Relaxed structures: Ba2HfZrO6

A uniaxial stress strained Ba2HfZrO6 along [100]. Positive strain is tensile. Indices refer to the conventional cell of the ordered crystal (P4/mmm). On the cubic axes of the simpler crystal in which Zr and Hf aren't told apart, [100] is of the type <110>. The atoms and the rest of the lattice relaxed, so that the only stress is the imposed one.

Ba2HfZrO6 (P4/mmm), +1.5% uniaxial strain along [100], relaxed in PBE (VASP):
{"group": "Pmmm", "cell": {"a": 4.207, "b": 5.94, "c": 6.056}, "sites": [["Ba", "1c", 0, 0, 0.5], ["Ba", "1e", 0, 0.5, 0], ["Hf", "1b", 0.5, 0, 0], ["O", "1a", 0, 0, 0], ["O", "1g", 0, 0.5, 0.5], ["O", "4v", 0.5, 0.2487, 0.2486], ["Zr", "1h", 0.5, 0.5, 0.5]]}

Ba2HfZrO6 (P4/mmm), +3% uniaxial strain along [100], relaxed in PBE (VASP):
{"group": "Pmmm", "cell": {"a": 4.196, "b": 5.915, "c": 6.145}, "sites": [["Ba", "1c", 0, 0, 0.5], ["Ba", "1e", 0, 0.5, 0], ["Hf", "1b", 0.5, 0, 0], ["O", "1a", 0, 0, 0], ["O", "1g", 0, 0.5, 0.5], ["O", "4v", 0.5, 0.2487, 0.2485], ["Zr", "1h", 0.5, 0.5, 0.5]]}

Ba2HfZrO6 (P4/mmm), +4.5% uniaxial strain along [100], relaxed in PBE (VASP):
{"group": "Pmmm", "cell": {"a": 4.185, "b": 5.893, "c": 6.235}, "sites": [["Ba", "1c", 0, 0, 0.5], ["Ba", "1e", 0, 0.5, 0], ["Hf", "1b", 0.5, 0, 0], ["O", "1a", 0, 0, 0], ["O", "1g", 0, 0.5, 0.5], ["O", "4v", 0.5, 0.2488, 0.2484], ["Zr", "1h", 0.5, 0.5, 0.5]]}

Ba2HfZrO6 (P4/mmm), +4.5% uniaxial strain along [100], other dimensions held, relaxed in PBE (VASP):
{"group": "Pmmm", "cell": {"a": 4.218, "b": 5.966, "c": 6.235}, "sites": [["Ba", "1c", 0, 0, 0.5], ["Ba", "1e", 0, 0.5, 0], ["Hf", "1b", 0.5, 0, 0], ["O", "1a", 0, 0, 0], ["O", "1g", 0, 0.5, 0.5], ["O", "4v", 0.5, 0.2487, 0.2484], ["Zr", "1h", 0.5, 0.5, 0.5]]}
